Relaxed structures: ZrTi5NbN7

In ZrTi5NbN7, one N atom in 21 (site 1 of 7) was replaced by O, P or Se. All runs used one cell of 42 atoms, in which the atoms and the lattice relaxed.

ZrTi5NbN7 (Cm), relaxed in r2SCAN:
{"group": "Cm", "cell": {"a": 10.122, "b": 3.054, "c": 9.156, "beta": 95.57}, "sites": [["N", "2a", 0.0007, 0.5, 0.507], ["N", "2a", 0.0705, 0, 0.7836], ["N", "2a", 0.1341, 0.5, 0.0603], ["N", "2a", 0.2221, 0, 0.3705], ["N", "2a", 0.2856, 0.5, 0.6438], ["N", "2a", 0.3565, 0, 0.9201], ["N", "2a", 0.4305, 0.5, 0.2158], ["Nb", "2a", 0.0722, 0.5, 0.2916], ["Ti", "2a", 0.0003, 0, 0.991], ["Ti", "2a", 0.1425, 0, 0.573], ["Ti", "2a", 0.2131, 0.5, 0.8502], ["Ti", "2a", 0.3601, 0.5, 0.4381], ["Ti", "2a", 0.429, 0, 0.7137], ["Zr", "2a", 0.283, 0, 0.1414]]}

ZrTi5NbN7 (Cm), relaxed in PBEsol:
{"group": "Cm", "cell": {"a": 10.052, "b": 3.033, "c": 9.09, "beta": 95.63}, "sites": [["N", "2a", 0.0009, 0.5, 0.5066], ["N", "2a", 0.0703, 0, 0.7837], ["N", "2a", 0.1335, 0.5, 0.0606], ["N", "2a", 0.222, 0, 0.3703], ["N", "2a", 0.2856, 0.5, 0.6438], ["N", "2a", 0.3563, 0, 0.9196], ["N", "2a", 0.4314, 0.5, 0.2162], ["Nb", "2a", 0.0729, 0.5, 0.2915], ["Ti", "2a", 0.1427, 0, 0.5736], ["Ti", "2a", 0.213, 0.5, 0.8508], ["Ti", "2a", 0.3599, 0.5, 0.4375], ["Ti", "2a", 0.4287, 0, 0.7135], ["Ti", "2a", 0.4994, 0.5, 0.9911], ["Zr", "2a", 0.2833, 0, 0.141]]}

ZrTi5NbN7 (Cm), relaxed in HSE06:
{"group": "Cm", "cell": {"a": 10.057, "b": 3.036, "c": 9.095, "beta": 95.47}, "sites": [["N", "2a", 0.0008, 0.5, 0.508], ["N", "2a", 0.0705, 0, 0.784], ["N", "2a", 0.1334, 0.5, 0.0596], ["N", "2a", 0.2232, 0, 0.3712], ["N", "2a", 0.2857, 0.5, 0.6437], ["N", "2a", 0.3563, 0, 0.9197], ["N", "2a", 0.4296, 0.5, 0.2152], ["Nb", "2a", 0.072, 0.5, 0.2917], ["Ti", "2a", 0.1419, 0, 0.5717], ["Ti", "2a", 0.2131, 0.5, 0.8505], ["Ti", "2a", 0.3623, 0.5, 0.4374], ["Ti", "2a", 0.4294, 0, 0.7134], ["Ti", "2a", 0.4999, 0.5, 0.9922], ["Zr", "2a", 0.282, 0, 0.1419]]}

O substituting for N (site 1 of 7) in ZrTi5NbN7 (Cm), 1 in 21, relaxed in r2SCAN:
42
Lattice="5.0647 -4.5827 0.0067 -5.0647 -4.5827 -0.0067 0.9088 0 -9.1154" pbc="T T T"
Ti 0.904 -6.107 -9.029
Ti 0.904 -3.059 -9.029
N 2.283 -7.652 -8.387
N 2.305 -4.583 -8.383
N 2.283 -1.514 -8.387
Ti 3.608 -6.183 -7.776
Ti -1.379 -4.583 -7.751
Ti 3.608 -2.983 -7.776
N -0.004 -6.126 -7.143
O 5.069 -4.583 -7.147
N -0.004 -3.04 -7.143
Ti 1.435 -7.568 -6.475
Ti 1.358 -4.583 -6.511
Ti 1.435 -1.598 -6.475
N 2.762 -6.097 -5.865
N -2.324 -4.583 -5.867
N 2.762 -3.068 -5.865
Ti -0.921 -6.108 -5.225
Ti -0.921 -3.057 -5.225
Ti 4.077 -4.583 -5.148
N 0.439 -7.647 -4.638
N 0.463 -4.583 -4.62
N 0.439 -1.519 -4.638
Ti 1.809 -6.135 -3.987
Ti -3.288 -4.583 -3.992
Ti 1.809 -3.031 -3.987
N -1.907 -6.11 -3.378
N 3.131 -4.583 -3.368
N -1.907 -3.055 -3.378
Nb -0.459 -7.659 -2.651
Nb -0.469 -4.583 -2.668
Nb -0.459 -1.506 -2.651
N 0.896 -6.108 -1.968
N -4.135 -4.583 -1.968
N 0.896 -3.058 -1.968
Zr -2.726 -6.122 -1.296
Zr 2.335 -4.583 -1.292
Zr -2.726 -3.043 -1.296
N -1.305 -4.583 -0.555
N -1.294 -7.646 -0.535
N -1.294 -1.519 -0.535
Ti -5.011 -4.583 -0.013

O substituting for N (site 1 of 7) in ZrTi5NbN7 (Cm), 1 in 21, relaxed in PBEsol:
42
Lattice="5.0303 -4.552 0.0034 -5.0303 -4.552 -0.0034 0.9084 0 -9.0488" pbc="T T T"
Ti 0.912 -6.067 -8.964
Ti 0.912 -3.037 -8.964
N 2.273 -7.601 -8.322
N 2.295 -4.552 -8.32
N 2.273 -1.503 -8.322
Ti 3.595 -6.137 -7.725
Ti -1.367 -4.552 -7.695
Ti 3.595 -2.967 -7.725
N 0.003 -6.083 -7.092
O 5.041 -4.552 -7.097
N 0.003 -3.021 -7.092
Ti 1.359 -4.552 -6.462
Ti 1.427 -7.522 -6.428
Ti 1.427 -1.582 -6.428
N 2.747 -6.057 -5.823
N -2.302 -4.552 -5.822
N 2.747 -3.047 -5.823
Ti -0.916 -6.069 -5.194
Ti -0.916 -3.035 -5.194
Ti 4.055 -4.552 -5.121
N 0.438 -7.595 -4.6
N 0.458 -4.552 -4.584
N 0.438 -1.509 -4.6
Ti 1.801 -6.09 -3.952
Ti -3.251 -4.552 -3.958
Ti 1.801 -3.014 -3.952
N -1.891 -6.068 -3.35
N -1.891 -3.036 -3.35
N 3.116 -4.552 -3.34
Nb -0.463 -7.6 -2.632
Nb -0.469 -4.552 -2.646
Nb -0.463 -1.504 -2.632
N 0.882 -6.067 -1.958
N -4.12 -4.552 -1.961
N 0.882 -3.037 -1.958
Zr -2.713 -6.08 -1.281
Zr 2.314 -4.552 -1.277
Zr -2.713 -3.024 -1.281
N -1.29 -4.552 -0.552
N -1.28 -7.594 -0.535
N -1.28 -1.51 -0.535
Ti -4.972 -4.552 -0.009

O substituting for N (site 1 of 7) in ZrTi5NbN7 (Cm), 1 in 21, relaxed in HSE06:
42
Lattice="5.0345 -4.5575 0.0115 -5.0345 -4.5575 -0.0115 0.8946 0 -9.0595" pbc="T T T"
Ti 0.889 -6.078 -8.996
Ti 0.889 -3.037 -8.996
N 2.26 -7.613 -8.337
N 2.289 -4.558 -8.325
N 2.26 -1.502 -8.337
Ti 3.573 -6.164 -7.72
Ti -1.369 -4.558 -7.714
Ti 3.573 -2.951 -7.72
N -0.012 -6.097 -7.102
O 5.036 -4.558 -7.104
N -0.012 -3.019 -7.102
Ti 1.326 -4.558 -6.476
Ti 1.433 -7.511 -6.434
Ti 1.433 -1.604 -6.434
N 2.739 -6.062 -5.821
N -2.32 -4.558 -5.832
N 2.739 -3.054 -5.821
Ti -0.908 -6.07 -5.168
Ti -0.908 -3.045 -5.168
Ti 4.03 -4.558 -5.12
N 0.425 -7.609 -4.626
N 0.467 -4.558 -4.6
N 0.425 -1.506 -4.626
Ti 1.775 -6.102 -3.96
Ti 1.775 -3.013 -3.96
Ti -3.327 -4.558 -3.946
N -1.914 -6.078 -3.365
N 3.11 -4.558 -3.351
N -1.914 -3.037 -3.365
Nb -0.476 -4.558 -2.657
Nb -0.447 -7.618 -2.634
Nb -0.447 -1.497 -2.634
N 0.899 -6.072 -1.952
N 0.899 -3.043 -1.952
N -4.101 -4.558 -1.94
Zr -2.697 -6.089 -1.296
Zr 2.329 -4.558 -1.283
Zr -2.697 -3.026 -1.296
N -1.283 -7.609 -0.525
N -1.292 -4.558 -0.548
N -1.283 -1.506 -0.525
Ti -4.969 -4.558 -0.023

P substituting for N (site 1 of 7) in ZrTi5NbN7 (Cm), 1 in 21, relaxed in r2SCAN:
42
Lattice="5.1148 -4.6212 -0.0035 -5.1148 -4.6212 0.0035 0.9362 0 -9.1829" pbc="T T T"
Ti 0.904 -6.157 -9.108
Ti 0.904 -3.085 -9.108
N 2.309 -7.721 -8.491
N 2.283 -4.621 -8.454
N 2.309 -1.522 -8.491
Ti 3.616 -6.282 -7.827
Ti -1.388 -4.621 -7.813
Ti 3.616 -2.96 -7.827
N 0.004 -6.136 -7.193
P 5.135 -4.621 -7.226
N 0.004 -3.106 -7.193
Ti 1.374 -4.621 -6.565
Ti 1.489 -7.589 -6.489
Ti 1.489 -1.653 -6.489
N 2.809 -6.139 -5.878
N -2.289 -4.621 -5.893
N 2.809 -3.103 -5.878
Ti -0.902 -6.141 -5.244
Ti -0.902 -3.102 -5.244
Ti 4.093 -4.621 -5.142
N 0.484 -7.68 -4.633
N 0.489 -4.621 -4.642
N 0.484 -1.563 -4.633
Ti 1.855 -6.151 -4.008
Ti -3.286 -4.621 -4.002
Ti 1.855 -3.091 -4.008
N -1.909 -6.169 -3.398
N -1.909 -3.073 -3.398
N 3.178 -4.621 -3.321
Nb -0.447 -7.703 -2.677
Nb -0.464 -4.621 -2.675
Nb -0.447 -1.539 -2.677
N -4.158 -4.621 -2.051
N 0.915 -6.163 -1.981
N 0.915 -3.079 -1.981
Zr -2.755 -6.161 -1.32
Zr 2.335 -4.621 -1.276
Zr -2.755 -3.082 -1.32
N -1.33 -7.684 -0.593
N -1.329 -4.621 -0.561
N -1.33 -1.558 -0.593
Ti -5.045 -4.621 -0.134

P substituting for N (site 1 of 7) in ZrTi5NbN7 (Cm), 1 in 21, relaxed in PBEsol:
42
Lattice="5.0765 -4.5887 -0.0046 -5.0765 -4.5887 0.0046 0.9313 0 -9.115" pbc="T T T"
Ti 0.909 -6.114 -9.039
Ti 0.909 -3.063 -9.039
N 2.289 -7.672 -8.422
N 2.275 -4.589 -8.386
N 2.289 -1.505 -8.422
Ti 3.592 -6.236 -7.785
Ti -1.378 -4.589 -7.758
Ti 3.592 -2.941 -7.785
P 5.099 -4.589 -7.172
N 0.01 -6.096 -7.141
N 0.01 -3.082 -7.141
Ti 1.378 -4.589 -6.506
Ti 1.484 -7.535 -6.443
Ti 1.484 -1.643 -6.443
N -2.274 -4.589 -5.853
N 2.796 -6.093 -5.834
N 2.796 -3.085 -5.834
Ti -0.899 -6.103 -5.216
Ti -0.899 -3.074 -5.216
Ti 4.072 -4.589 -5.098
N 0.479 -7.628 -4.597
N 0.48 -4.589 -4.607
N 0.479 -1.549 -4.597
Ti 1.839 -6.107 -3.969
Ti -3.246 -4.589 -3.973
Ti 1.839 -3.07 -3.969
N -1.893 -6.124 -3.372
N -1.893 -3.054 -3.372
N 3.152 -4.589 -3.296
Nb -0.457 -7.645 -2.654
Nb -0.463 -4.589 -2.657
Nb -0.457 -1.532 -2.654
N 0.898 -6.119 -1.969
N -4.142 -4.589 -2.046
N 0.898 -3.059 -1.969
Zr -2.741 -6.116 -1.306
Zr 2.317 -4.589 -1.264
Zr -2.741 -3.062 -1.306
N -1.314 -7.632 -0.582
N -1.312 -4.589 -0.561
N -1.314 -1.546 -0.582
Ti -4.998 -4.589 -0.13

P substituting for N (site 1 of 7) in ZrTi5NbN7 (Cm), 1 in 21, relaxed in HSE06:
42
Lattice="5.0905 -4.5931 0.0018 -5.0905 -4.5931 -0.0018 0.9224 0 -9.1298" pbc="T T T"
Ti 0.889 -6.123 -9.066
Ti 0.889 -3.063 -9.066
N 2.288 -7.672 -8.44
N 2.263 -4.593 -8.396
N 2.288 -1.515 -8.44
Ti 3.593 -6.246 -7.758
Ti -1.375 -4.593 -7.789
Ti 3.593 -2.94 -7.758
P 5.127 -4.593 -7.191
N -0.009 -6.106 -7.149
N -0.009 -3.08 -7.149
Ti 1.333 -4.593 -6.545
Ti 1.493 -7.533 -6.429
Ti 1.493 -1.653 -6.429
N -2.285 -4.593 -5.854
N 2.788 -6.096 -5.847
N 2.788 -3.09 -5.847
Ti -0.902 -6.082 -5.195
Ti 4.004 -4.593 -5.154
Ti -0.902 -3.104 -5.195
N 0.466 -7.639 -4.615
N 0.503 -4.593 -4.607
N 0.466 -1.547 -4.615
Ti 1.86 -6.115 -3.993
Ti 1.86 -3.071 -3.993
Ti -3.342 -4.593 -3.944
N -1.912 -6.139 -3.384
N -1.912 -3.048 -3.384
N 3.18 -4.593 -3.301
Nb -0.422 -7.678 -2.656
Nb -0.491 -4.593 -2.655
Nb -0.422 -1.509 -2.656
N 0.908 -6.13 -1.974
N -4.099 -4.593 -2.024
N 0.908 -3.056 -1.974
Zr -2.725 -6.128 -1.317
Zr 2.311 -4.593 -1.27
Zr -2.725 -3.058 -1.317
N -1.327 -7.644 -0.588
N -1.327 -1.542 -0.588
N -1.32 -4.593 -0.543
Ti -5.046 -4.593 -0.198

Se substituting for N (site 1 of 7) in ZrTi5NbN7 (Cm), 1 in 21, relaxed in r2SCAN:
42
Lattice="5.1298 -4.6304 -0.0054 -5.1298 -4.6304 0.0054 0.9424 0 -9.2101" pbc="T T T"
Ti 0.902 -6.179 -9.128
Ti 0.902 -3.082 -9.128
N 2.294 -7.757 -8.536
N 2.297 -4.63 -8.472
N 2.294 -1.504 -8.536
Ti 3.575 -6.358 -7.854
Ti 3.575 -2.903 -7.854
Ti -1.403 -4.63 -7.836
Se 5.166 -4.63 -7.272
N 0.003 -6.157 -7.212
N 0.003 -3.104 -7.212
Ti 1.38 -4.63 -6.585
Ti 1.553 -7.547 -6.483
Ti 1.553 -1.714 -6.483
N 2.836 -6.128 -5.88
N -2.304 -4.63 -5.902
N 2.836 -3.133 -5.88
Ti -0.894 -6.154 -5.253
Ti -0.894 -3.107 -5.253
Ti 4.05 -4.63 -5.113
N 0.484 -7.703 -4.65
N 0.5 -4.63 -4.654
N 0.484 -1.558 -4.65
Ti 1.859 -6.173 -4.016
Ti -3.324 -4.63 -4.009
Ti 1.859 -3.088 -4.016
N -1.904 -6.185 -3.407
N -1.904 -3.076 -3.407
N 3.189 -4.63 -3.313
Nb -0.431 -7.723 -2.664
Nb -0.465 -4.63 -2.693
Nb -0.431 -1.538 -2.664
N -4.127 -4.63 -2.091
N 0.919 -6.173 -1.988
N 0.919 -3.088 -1.988
Zr -2.751 -6.175 -1.339
Zr 2.335 -4.63 -1.276
Zr -2.751 -3.086 -1.339
N -1.344 -7.705 -0.584
N -1.331 -4.63 -0.564
N -1.344 -1.556 -0.584
Ti -5.034 -4.63 -0.246

Se substituting for N (site 1 of 7) in ZrTi5NbN7 (Cm), 1 in 21, relaxed in PBEsol:
42
Lattice="5.0907 -4.5977 -0.007 -5.0907 -4.5977 0.007 0.9381 0 -9.1419" pbc="T T T"
Ti 0.907 -6.135 -9.062
Ti 0.907 -3.061 -9.062
N 2.275 -7.708 -8.461
N 2.275 -1.487 -8.461
N 2.289 -4.598 -8.405
Ti 3.554 -6.308 -7.818
Ti -1.392 -4.598 -7.78
Ti 3.554 -2.887 -7.818
N 0.009 -6.114 -7.16
Se 5.126 -4.598 -7.216
N 0.009 -3.081 -7.16
Ti 1.388 -4.598 -6.527
Ti 1.536 -7.494 -6.432
Ti 1.536 -1.702 -6.432
N -2.286 -4.598 -5.865
N 2.823 -6.085 -5.84
N 2.823 -3.111 -5.84
Ti -0.89 -6.117 -5.228
Ti -0.89 -3.078 -5.228
Ti 4.039 -4.598 -5.068
N 0.483 -7.647 -4.615
N 0.488 -4.598 -4.62
N 0.483 -1.548 -4.615
Ti 1.843 -6.122 -3.973
Ti -3.266 -4.598 -3.981
Ti 1.843 -3.074 -3.973
N -1.89 -6.137 -3.382
N -1.89 -3.059 -3.382
N 3.161 -4.598 -3.282
Nb -0.447 -7.657 -2.654
Nb -0.461 -4.598 -2.67
Nb -0.447 -1.539 -2.654
N -4.126 -4.598 -2.086
N 0.903 -6.128 -1.974
N 0.903 -3.068 -1.974
Zr -2.74 -6.128 -1.323
Zr 2.321 -4.598 -1.262
Zr -2.74 -3.068 -1.323
N -1.324 -7.653 -0.576
N -1.314 -4.598 -0.565
N -1.324 -1.543 -0.576
Ti -4.974 -4.598 -0.222

Se substituting for N (site 1 of 7) in ZrTi5NbN7 (Cm), 1 in 21, relaxed in HSE06:
42
Lattice="5.1046 -4.6026 -0.005 -5.1046 -4.6026 0.005 0.9372 0 -9.1542" pbc="T T T"
Ti 0.9 -6.155 -9.097
Ti 0.9 -3.05 -9.097
N 2.276 -7.713 -8.494
N 2.276 -1.492 -8.494
N 2.282 -4.603 -8.41
Ti 3.562 -6.341 -7.771
Ti -1.389 -4.603 -7.796
Ti 3.562 -2.864 -7.771
N 0.005 -6.124 -7.168
Se 5.143 -4.603 -7.239
N 0.005 -3.081 -7.168
Ti 1.343 -4.603 -6.559
Ti 1.571 -7.505 -6.462
Ti 1.571 -1.7 -6.462
N -2.298 -4.603 -5.859
N 2.82 -6.083 -5.834
N 2.82 -3.123 -5.834
Ti -0.884 -6.108 -5.194
Ti -0.884 -3.097 -5.194
Ti 4.014 -4.603 -5.088
N 0.476 -7.664 -4.631
N 0.515 -4.603 -4.632
N 0.476 -1.541 -4.631
Ti 1.841 -6.143 -4.003
Ti -3.36 -4.603 -3.977
Ti 1.841 -3.062 -4.003
N -1.905 -6.151 -3.386
N -1.905 -3.054 -3.386
N 3.172 -4.603 -3.306
Nb -0.47 -4.603 -2.684
Nb -0.418 -7.689 -2.627
Nb -0.418 -1.516 -2.627
N -4.078 -4.603 -2.073
N 0.919 -6.135 -1.978
N 0.919 -3.07 -1.978
Zr -2.727 -6.144 -1.333
Zr 2.326 -4.603 -1.269
Zr -2.727 -3.061 -1.333
N -1.341 -7.663 -0.563
N -1.318 -4.603 -0.558
N -1.341 -1.543 -0.563
Ti -5.023 -4.603 -0.278
